Relaxed structures: Al4SbPAs2

Biaxial strain was applied to Al4SbPAs2 in the (001) plane. Positive strain is tensile. Indices refer to the conventional cell of the ordered crystal (Pm). The atoms and the rest of the lattice relaxed, so that the only stress is the imposed one.

Al4SbPAs2 (Pm), relaxed in PBEsol (VASP):
{"group": "Pm", "cell": {"a": 7.04, "b": 4.063, "c": 7.048, "beta": 109.45}, "sites": [["Al", "1a", 0.4938, 0, 0.4955], ["Al", "1a", 0.992, 0, 0.0192], ["Al", "1b", 0.5149, 0.5, 0.0056], ["Al", "1b", 0.9995, 0.5, 0.4808], ["As", "1a", 0.6236, 0, 0.8727], ["As", "1b", 0.6257, 0.5, 0.3753], ["P", "1a", 0.126, 0, 0.3771], ["Sb", "1b", 0.1244, 0.5, 0.8738]]}

Al4SbPAs2 (Pm), relaxed in r2SCAN (VASP):
{"group": "Pm", "cell": {"a": 7.045, "b": 4.064, "c": 7.052, "beta": 109.47}, "sites": [["Al", "1a", 0.4941, 0, 0.4958], ["Al", "1a", 0.9919, 0, 0.0188], ["Al", "1b", 0.5151, 0.5, 0.0057], ["Al", "1b", 0.9992, 0.5, 0.481], ["As", "1a", 0.624, 0, 0.8733], ["As", "1b", 0.6256, 0.5, 0.3751], ["P", "1a", 0.1256, 0, 0.3765], ["Sb", "1b", 0.1246, 0.5, 0.874]]}

Al4SbPAs2 (Pm), -1% biaxial strain in the (001) plane, relaxed in PBEsol (VASP):
{"group": "Pm", "cell": {"a": 6.969, "b": 4.023, "c": 7.076, "beta": 109.17}, "sites": [["Al", "1a", 0.4945, 0, 0.4968], ["Al", "1a", 0.9927, 0, 0.021], ["Al", "1b", 0.5152, 0.5, 0.0065], ["Al", "1b", 0.9995, 0.5, 0.4816], ["As", "1a", 0.6235, 0, 0.8717], ["As", "1b", 0.6249, 0.5, 0.3739], ["P", "1a", 0.1261, 0, 0.3765], ["Sb", "1b", 0.1236, 0.5, 0.872]]}

Al4SbPAs2 (Pm), -1% biaxial strain in the (001) plane, relaxed in PBE (GPAW):
{"group": "Pm", "cell": {"a": 7.032, "b": 4.058, "c": 7.135, "beta": 109.2}, "sites": [["Al", "1a", 0.4941, 0, 0.4967], ["Al", "1a", 0.9934, 0, 0.0203], ["Al", "1b", 0.5144, 0.5, 0.0062], ["Al", "1b", 0.9999, 0.5, 0.4822], ["As", "1a", 0.6239, 0, 0.8724], ["As", "1b", 0.625, 0.5, 0.3739], ["P", "1a", 0.1257, 0, 0.376], ["Sb", "1b", 0.1237, 0.5, 0.8723]]}

Al4SbPAs2 (Pm), -2% biaxial strain in the (001) plane, relaxed in PBEsol (VASP):
{"group": "Pm", "cell": {"a": 6.899, "b": 3.982, "c": 7.104, "beta": 108.89}, "sites": [["Al", "1a", 0.4953, 0, 0.4984], ["Al", "1a", 0.9935, 0, 0.0229], ["Al", "1b", 0.5153, 0.5, 0.0073], ["Al", "1b", 0.9995, 0.5, 0.4823], ["As", "1a", 0.6236, 0, 0.8708], ["As", "1b", 0.624, 0.5, 0.3724], ["P", "1a", 0.1263, 0, 0.3759], ["Sb", "1b", 0.1225, 0.5, 0.87]]}

Al4SbPAs2 (Pm), -2% biaxial strain in the (001) plane, relaxed in PBE (GPAW):
{"group": "Pm", "cell": {"a": 6.961, "b": 4.017, "c": 7.161, "beta": 108.93}, "sites": [["Al", "1a", 0.4947, 0, 0.498], ["Al", "1a", 0.994, 0, 0.022], ["Al", "1b", 0.5146, 0.5, 0.007], ["Al", "1b", 0.9999, 0.5, 0.4829], ["As", "1a", 0.6238, 0, 0.8714], ["As", "1b", 0.6242, 0.5, 0.3726], ["P", "1a", 0.1258, 0, 0.3754], ["Sb", "1b", 0.1228, 0.5, 0.8706]]}

Al4SbPAs2 (Pm), -3% biaxial strain in the (001) plane, relaxed in PBEsol (VASP):
{"group": "Pm", "cell": {"a": 6.829, "b": 3.941, "c": 7.134, "beta": 108.61}, "sites": [["Al", "1a", 0.4963, 0, 0.5001], ["Al", "1a", 0.9944, 0, 0.0248], ["Al", "1b", 0.5153, 0.5, 0.0081], ["Al", "1b", 0.9994, 0.5, 0.483], ["As", "1a", 0.6237, 0, 0.87], ["As", "1b", 0.623, 0.5, 0.3707], ["P", "1a", 0.1266, 0, 0.3753], ["Sb", "1b", 0.1214, 0.5, 0.868]]}

Al4SbPAs2 (Pm), -3% biaxial strain in the (001) plane, relaxed in PBE (GPAW):
{"group": "Pm", "cell": {"a": 6.89, "b": 3.976, "c": 7.188, "beta": 108.65}, "sites": [["Al", "1a", 0.4955, 0, 0.4995], ["Al", "1a", 0.9948, 0, 0.0238], ["Al", "1b", 0.5147, 0.5, 0.0078], ["Al", "1b", 0.9999, 0.5, 0.4837], ["As", "1a", 0.6238, 0, 0.8705], ["As", "1b", 0.6234, 0.5, 0.3712], ["P", "1a", 0.126, 0, 0.3749], ["Sb", "1b", 0.1219, 0.5, 0.8688]]}

Al4SbPAs2 (Pm), -3% biaxial strain in the (001) plane, relaxed in r2SCAN (VASP):
{"group": "Pm", "cell": {"a": 6.833, "b": 3.942, "c": 7.127, "beta": 108.67}, "sites": [["Al", "1a", 0.4961, 0, 0.4999], ["Al", "1a", 0.994, 0, 0.0237], ["Al", "1b", 0.5157, 0.5, 0.0083], ["Al", "1b", 0.9992, 0.5, 0.4829], ["As", "1a", 0.6237, 0, 0.8707], ["As", "1b", 0.6232, 0.5, 0.3713], ["P", "1a", 0.126, 0, 0.3747], ["Sb", "1b", 0.1221, 0.5, 0.8685]]}

Al4SbPAs2 (Pm), -3% biaxial strain in the (001) plane, other dimensions held, relaxed in PBEsol (VASP):
{"group": "Pm", "cell": {"a": 6.829, "b": 3.941, "c": 7.025, "beta": 108.91}, "sites": [["Al", "1a", 0.4957, 0, 0.4985], ["Al", "1a", 0.9933, 0, 0.0238], ["Al", "1b", 0.5154, 0.5, 0.0072], ["Al", "1b", 0.9993, 0.5, 0.4818], ["As", "1a", 0.6232, 0, 0.87], ["As", "1b", 0.6239, 0.5, 0.3723], ["P", "1a", 0.127, 0, 0.3768], ["Sb", "1b", 0.1221, 0.5, 0.8696]]}

Al4SbPAs2 (Pm), -3% biaxial strain in the (001) plane, other dimensions held, relaxed in PBE (GPAW):
{"group": "Pm", "cell": {"a": 6.89, "b": 3.976, "c": 7.088, "beta": 108.93}, "sites": [["Al", "1a", 0.4951, 0, 0.4982], ["Al", "1a", 0.9939, 0, 0.0228], ["Al", "1b", 0.5148, 0.5, 0.007], ["Al", "1b", 0.9999, 0.5, 0.4826], ["As", "1a", 0.6235, 0, 0.8706], ["As", "1b", 0.6241, 0.5, 0.3725], ["P", "1a", 0.1264, 0, 0.3761], ["Sb", "1b", 0.1225, 0.5, 0.8701]]}
